Relaxed structures: CuInAsCl

Biaxial strain was applied to CuInAsCl in the (001) plane. Positive strain is tensile. Indices refer to the conventional cell of the ordered crystal (I212121). The atoms and the rest of the lattice relaxed, so that the only stress is the imposed one.

CuInAsCl (I212121), +1.2% biaxial strain in the (001) plane, relaxed in PBEsol (GPAW):
{"group": "I2_12_12_1", "cell": {"a": 5.913, "b": 6.17, "c": 10.624}, "sites": [["As", "4a", 0.1898, 0.5, 0.25], ["Cl", "4b", 0.25, 0.0204, 0.5], ["Cu", "4c", 0, 0.25, 0.3757], ["In", "4c", 0, 0.25, 0.8384]]}

CuInAsCl (I212121), +2.4% biaxial strain in the (001) plane, relaxed in PBEsol (GPAW):
{"group": "I2_12_12_1", "cell": {"a": 5.983, "b": 6.243, "c": 10.422}, "sites": [["As", "4a", 0.193, 0.5, 0.25], ["Cl", "4b", 0.25, 0.0206, 0.5], ["Cu", "4c", 0, 0.25, 0.374], ["In", "4c", 0, 0.25, 0.839]]}

CuInAsCl (I212121), +3.6% biaxial strain in the (001) plane, relaxed in PBEsol (GPAW):
{"group": "I2_12_12_1", "cell": {"a": 6.053, "b": 6.317, "c": 10.218}, "sites": [["As", "4a", 0.1958, 0.5, 0.25], ["Cl", "4b", 0.25, 0.0206, 0.5], ["Cu", "4c", 0, 0.25, 0.3725], ["In", "4c", 0, 0.25, 0.8396]]}

CuInAsCl (I212121), +3.6% biaxial strain in the (001) plane, other dimensions held, relaxed in PBEsol (GPAW):
{"group": "I2_12_12_1", "cell": {"a": 6.053, "b": 6.317, "c": 10.823}, "sites": [["As", "4a", 0.1949, 0.5, 0.25], ["Cl", "4b", 0.25, 0.0195, 0.5], ["Cu", "4c", 0, 0.25, 0.368], ["In", "4c", 0, 0.25, 0.8395]]}
